Computed properties of RuCu4Al5 (C2/m)

RuCu4Al5 was derived from CoCu4Al5 (C2/m; itself made from AlCu by substitution) by replacing Co by Ru.

Method
r2SCAN: meta-GGA DFT (our DFT code), gave the structure
PBEsol: plane-wave DFT (our DFT code), relaxed for itself
MACE-MPA-0: machine-learned potential, relaxed for itself
HISS: hybrid DFT (our DFT code), relaxed for itself

Computing times, on virtual CPUs of a shared AMD EPYC server
Method | k-points | One run
r2SCAN (our DFT code) | 8×8×8 | 3.1 min on 1 CPU
PBEsol (our DFT code) | 8×8×8 | 96 s on 1 CPU
SCAN+rVV10 (VASP) | 8×8×8 | not given
r2SCAN (our DFT code, second run) | 8×8×8 | 1.7 min on 1 CPU
HISS (our DFT code) | 8×8×8 | 73 s on 12 CPUs
HSE06 (our DFT code) | 8×8×8 | 70 s on 12 CPUs
MACE-MPA-0 | n/a | under 1 s on 1 CPU
One run is the wall time to compute the 10-atom cell from scratch, at fixed geometry with those k-points, plus any analysis of its bands, orbitals and charges, which differs between methods.

A machine-learned potential finds that this structure, once disturbed, distorts and gains at least 23 meV per atom. HISS tends to make a metal's bands too wide and its moments too large, so a GGA is often nearer to measurement. HISS is a doubly range-separated hybrid on PBE, with exact exchange only at middle range. The density of states is a broadened average over interpolated bands, and can be 20% or more from the value at the Fermi level itself.

Structure
Monoclinic, C2/m (No. 12), with a = 12.077 Å, b = 4.038 Å, c = 6.798 Å, β = 122.6°
Al 2d (0, 1/2, 1/2), 4i (0.1467, 0, 0.847), 4i (0.6235, 0, 0.224)
Ru 2a (0, 0, 0)
Cu 4i (0.2635, 0, 0.278), 4i (0.1186, 0, 0.456)

Properties
Formation energy (eV/atom): r2SCAN gives −0.283, PBEsol gives −0.269, MACE-MPA-0 gives −0.295
Volume per atom (Å³): r2SCAN gives 13.97, PBEsol gives 13.89, MACE-MPA-0 gives 14.29, HISS gives 14.06
Bulk modulus (GPa): r2SCAN gives 135, PBEsol gives 134, MACE-MPA-0 gives 122
Density of states at E_F (states/eV per atom): r2SCAN gives 0.33, PBEsol gives 0.35, HISS gives 0.26
Shear modulus (GPa): r2SCAN gives 73, PBEsol gives 70, MACE-MPA-0 gives 65
Debye temperature from elasticity (K): r2SCAN gives 488, PBEsol gives 478, MACE-MPA-0 gives 461
Highest phonon at Γ (cm⁻¹): PBEsol gives 376, MACE-MPA-0 gives 360

It has no band gap in r2SCAN. It has none in HISS or HSE06 either.

Stability
At 0 K, PBEsol finds no imaginary vibration at the zone centre.